Relaxed structures: CrTi2HfN4

A uniaxial stress strained CrTi2HfN4 along [010]. Positive strain is tensile. Indices refer to the conventional cell of the ordered crystal (Cmmm). On the tetragonal axes of the simpler crystal in which Cr and Hf aren't told apart, [010] is of the type <001>. The atoms and the rest of the lattice relaxed, so that the only stress is the imposed one.

CrTi2HfN4 (Cmmm), -1% uniaxial strain along [010], spin-polarized, relaxed in PBEsol (VASP):
{"group": "Cmmm", "cell": {"a": 5.927, "b": 8.394, "c": 3.054}, "sites": [["Cr", "2b", 0, 0.5, 0], ["Hf", "2a", 0, 0, 0], ["N", "4h", 0.2381, 0.5, 0.5], ["N", "4i", 0, 0.2553, 0], ["Ti", "4f", 0.25, 0.25, 0.5]]}

CrTi2HfN4 (Cmmm), -0.5% uniaxial strain along [010], spin-polarized, relaxed in PBEsol (VASP):
{"group": "Cmmm", "cell": {"a": 5.923, "b": 8.436, "c": 3.051}, "sites": [["Cr", "2b", 0, 0.5, 0], ["Hf", "2a", 0, 0, 0], ["N", "4h", 0.2379, 0.5, 0.5], ["N", "4i", 0, 0.2551, 0], ["Ti", "4f", 0.25, 0.25, 0.5]]}

CrTi2HfN4 (Cmmm), +0.5% uniaxial strain along [010], spin-polarized, relaxed in PBEsol (VASP):
{"group": "Cmmm", "cell": {"a": 5.914, "b": 8.521, "c": 3.045}, "sites": [["Cr", "2b", 0, 0.5, 0], ["Hf", "2a", 0, 0, 0], ["N", "4h", 0.2376, 0.5, 0.5], ["N", "4i", 0, 0.2545, 0], ["Ti", "4f", 0.25, 0.25, 0.5]]}

CrTi2HfN4 (Cmmm), +1% uniaxial strain along [010], spin-polarized, relaxed in PBEsol (VASP):
{"group": "Cmmm", "cell": {"a": 5.911, "b": 8.563, "c": 3.042}, "sites": [["Cr", "2b", 0, 0.5, 0], ["Hf", "2a", 0, 0, 0], ["N", "4h", 0.2375, 0.5, 0.5], ["N", "4i", 0, 0.2543, 0], ["Ti", "4f", 0.25, 0.25, 0.5]]}

CrTi2HfN4 (Cmmm), +1% uniaxial strain along [010], other dimensions held, spin-polarized, relaxed in PBEsol (VASP):
{"group": "Cmmm", "cell": {"a": 5.919, "b": 8.563, "c": 3.048}, "sites": [["Cr", "2b", 0, 0.5, 0], ["Hf", "2a", 0, 0, 0], ["N", "4h", 0.2377, 0.5, 0.5], ["N", "4i", 0, 0.2543, 0], ["Ti", "4f", 0.25, 0.25, 0.5]]}
